Monoclinic NaC2O2 from first principles

NaC2O2 was modelled from RbC2O2 (C2/m) by replacing Rb by Na.

Structure relaxed by PBEsol in our DFT code. Also run on that structure: the hybrid HSE06 (our DFT code). Relaxed separately: r2SCAN (our DFT code).

Computing times, on virtual CPUs of a shared AMD EPYC server
Method | k-points | One run
PBEsol (our DFT code) | 5×5×6 | 19 s on 1 CPU
r2SCAN (our DFT code) | 5×5×6 | 18 s on 1 CPU
TASK (VASP) | 5×5×6 | not given
HSE06 (our DFT code) | 3×3×3 | 22 s on 1 CPU
DD-PBE0 (our DFT code) | 3×3×3 | 24 s on 1 CPU
One run is the wall time to compute the 10-atom cell from scratch, at fixed geometry with those k-points, plus any analysis of its bands, orbitals and charges, which differs between methods. One run of DD-PBE0 (our DFT code) leaves out the run for its permittivity.

The cell's proportions changed by 55% as it relaxed. The formation energy's elemental references include diamond-cubic C.

The crystal is monoclinic (C2/m). Its primitive cell in extended XYZ format, in Å:
10
Lattice="6.1649 -3.1167 0.6934 6.1649 3.1167 0.6934 0.4835 0 3.3986" pbc="T T T"
C 7.373 -0.735 3.955
C 5.44 0.735 0.83
C 5.44 -0.735 0.83
C 7.373 0.735 3.955
O 8.3 -1.564 3.783
O 4.513 1.564 1.002
O 4.513 -1.564 1.002
O 8.3 1.564 3.783
Na 2.524 0 1.306
Na 10.289 0 3.479

Property | Method and value
Band gap (eV) | PBEsol gives 2.25, HSE06 gives 3.47, r2SCAN gives 2.86
Formation energy (eV/atom) | PBEsol gives −1.035, r2SCAN gives −1.107
Volume per atom (Å³) | PBEsol gives 12.85, r2SCAN gives 12.34
Mean static permittivity | PBEsol gives 5.8, r2SCAN gives 5.6
Bulk modulus (GPa) | r2SCAN gives 34

In PBEsol the gap is direct; the valence edge is mainly O p and C p; the conduction edge is mainly C p and O p. The hybrid DD-PBE0 in our DFT code disagrees on the band gap, giving 5.23 eV. The machine-learned potential MACE-MPA-0+D3(BJ) has no result, as it relaxes the parent to another structure.

A sample of this composition has been made, with a cell that fits P21/c (Dinnebier et al., 2005).

At 0 K, PBEsol finds almost no stiffness against one strain, though r2SCAN finds no imaginary vibration at the zone centre.